Relaxed structures: Ta2Rh3

Films of Ta2Rh3 were cut with (010) or (100) faces. Each has the bulk's composition, and bare surfaces. The in-plane lattice was held at the bulk's, and all atoms relaxed.

The (100) surface of Ta2Rh3 (Fdd2), 9.4 Å film, relaxed in r2SCAN:
20
Lattice="4.9581 0 0 -2.479 6.5864 0 0 0 21.0597" pbc="T T F"
Rh 0.214 1.486 6.597
Ta 2.525 2.532 6.865
Rh 0.245 6.538 6.995
Ta 0.024 4.009 7.447
Rh 2.605 5.105 7.41
Ta 1.261 0.716 8.893
Rh 3.93 1.958 8.966
Rh 1.561 3.301 9.414
Ta 1.268 5.89 9.643
Rh -1.075 4.691 9.819
Rh 2.644 1.398 11.241
Ta 0.029 2.597 11.417
Rh 0.322 0.007 11.646
Rh 0.212 5.251 12.093
Ta 2.5 4.01 12.167
Ta 3.743 0.716 13.613
Rh 1.366 1.812 13.65
Rh -0.995 3.244 14.065
Ta -1.193 5.825 14.195
Rh 1.453 4.779 14.462

The (100) surface of Ta2Rh3 (Fdd2), 9.4 Å film, relaxed in PBEsol:
20
Lattice="4.9338 0 0 -2.4669 6.5606 0 0 0 21.0597" pbc="T T F"
Rh 0.201 1.433 6.641
Ta 2.504 2.521 6.891
Rh 0.248 6.502 7.009
Rh 2.614 5.122 7.428
Ta 0.031 3.987 7.452
Ta 1.257 0.715 8.919
Rh 3.905 1.971 8.979
Rh 1.551 3.293 9.428
Ta 1.26 5.874 9.628
Rh -1.074 4.665 9.823
Rh 2.626 1.385 11.237
Ta 0.027 2.594 11.432
Rh 0.318 0.013 11.632
Ta 2.491 3.995 12.14
Rh 0.205 5.251 12.081
Ta 3.731 0.707 13.608
Rh 1.381 1.842 13.632
Rh -0.985 3.221 14.051
Ta -1.197 5.801 14.168
Rh 1.434 4.713 14.418
